Crystal record: Ba3ScAlO6 (Cmcm)

Ba3ScAlO6 was built from Ba3In2O6 (I4/mmm) by replacing In by Al, then replacing 50% of the Al by Sc in an ordered pattern.

Method
The geometry is from r2SCAN (VASP, 520 eV cutoff) under symmetry constraints. Single-point runs followed with the hybrid HSE06 (VASP). Values from PBEsol (Quantum ESPRESSO) follow a separate relaxation.

Computing times, on virtual CPUs of a shared AMD EPYC server
Method | k-points | One run
r2SCAN (VASP) | 4×4×4 | not given
r2SCAN (GPAW) | 4×4×4 | 58 min on 8 CPUs
PBEsol (Quantum ESPRESSO) | 4×4×4 | not given
rMS-RPBEl (VASP) | 4×4×4 | not given
r2SCAN0 (VASP) | 2×2×2 | not given
HSE06 (VASP) | 2×2×2 | not given
One run is the wall time to compute the 22-atom cell from scratch, at fixed geometry with those k-points, plus any analysis of its bands, orbitals and charges, which differs between methods.

Structure
data_Ba3ScAlO6
_symmetry_space_group_name_H-M 'Cmcm'
_symmetry_Int_Tables_number 63
_cell_length_a 5.665
_cell_length_b 21.533
_cell_length_c 5.665
_cell_angle_alpha 90
_cell_angle_beta 90
_cell_angle_gamma 90
loop_
_atom_site_label
_atom_site_fract_x
_atom_site_fract_y
_atom_site_fract_z
O1 0 0.0608 0.25
O2 0 0.4425 0.25
O3 0.2369 0.163 0.0131
Al1 0 0.1449 0.25
Sc1 0 0.3521 0.25
Ba1 0 0.2497 0.75
Ba2 0 0.0665 0.75
Ba3 0 0.5687 0.25

Properties
Method | Band gap (eV) | Formation energy (eV/atom) | Volume per atom (Å³) | Harmonic-mean electron mass (m_e)
r2SCAN | 2.06 | −3.232 | 15.71 | 1.019
HSE06 | 3.14 | n/a | n/a | n/a
PBEsol | 1.71 | −3.009 | 15.50 | n/a

In r2SCAN the gap is direct in this ordered cell; the valence edge is mainly O p; the conduction edge is mainly Sc d, Ba d and O p. r2SCAN0 typically makes a semiconductor's gap 0.7 eV too wide. The hybrid r2SCAN0 in the program VASP disagrees on the band gap, giving 4.04 eV.

Stability
At 0 K, the machine-learned potential SevenNet-0 finds no imaginary vibration at the zone centre. Its r2SCAN energy of mixing from Ba3Al2O6 and Ba3Sc2O6 in the I4/mmm structure is −17 meV/atom.